Computed properties of Mo2Co3Ni3 (P-6m2)

Mo2Co3Ni3 was modelled from Mo2Ru3Ni3 (P-6m2; itself made from WCo3 by substitution) by replacing Ru by Co.

Structure relaxed by r2SCAN in the program VASP. Also run on that structure: RPA@r2SCAN (VASP). Relaxed separately: PBEsol (VASP) and the machine-learned potential PET-OMat-S.

Computing times, on virtual CPUs of a shared Intel Xeon server
Method | k-points | One run
r2SCAN (VASP) | 8×8×9 | not given
r2SCAN (GPAW) | 8×8×9 | 5 min on 8 CPUs
PBEsol (VASP) | 8×8×9 | not given
r2SCAN-L (VASP) | 8×8×9 | not given
RPA@r2SCAN (VASP) | n/a | not given
PET-OMat-S | n/a | under 1 s on 1 CPU
One run is the wall time to compute the 8-atom cell from scratch, at fixed geometry with those k-points, plus any analysis of its bands, orbitals and charges, which differs between methods. The RPA's time for a cell covers about twenty starts of its program, on the primitive cell and several k-meshes, which count as one run.

The properties listed below are for a state with no moment on Co or Ni. The RPA's numerical error is about 5 meV per atom in a crystal with a clear gap and 15 in one without, or at times three times that, so it doesn't resolve smaller differences. Its formation energies count from magnetic elements whose own energies can be 0.1 to 0.2 eV per atom off. The density of states is a broadened average over interpolated bands, and can be 20% or more from the value at the Fermi level itself.

Formation energy (eV/atom): r2SCAN gives 0.074, PBEsol gives −0.085, RPA@r2SCAN gives 0.015, PET-OMat-S gives −0.049
Volume per atom (Å³): r2SCAN gives 11.37, PBEsol gives 11.23, PET-OMat-S gives 11.61
Bulk modulus (GPa): PET-OMat-S gives 239
Density of states at E_F (states/eV per atom): r2SCAN gives 0.91, PBEsol gives 0.94

It has no band gap in r2SCAN, and the states at the Fermi level are mainly Co d, Ni d and Mo d.

At 0 K, PET-OMat-S finds no imaginary vibration in a supercell of 64 atoms. In r2SCAN it is unstable against its elements.

data_Mo2Co3Ni3
_symmetry_space_group_name_H-M 'P-6m2'
_symmetry_Int_Tables_number 187
_cell_length_a 5.053
_cell_length_b 5.053
_cell_length_c 4.114
_cell_angle_alpha 90
_cell_angle_beta 90
_cell_angle_gamma 120
loop_
_atom_site_label
_atom_site_fract_x
_atom_site_fract_y
_atom_site_fract_z
Ni1 0.0073 0.5036 0.5
Mo1 0.6667 0.3333 0
Mo2 0 0 0.5
Co1 0.1703 0.3406 0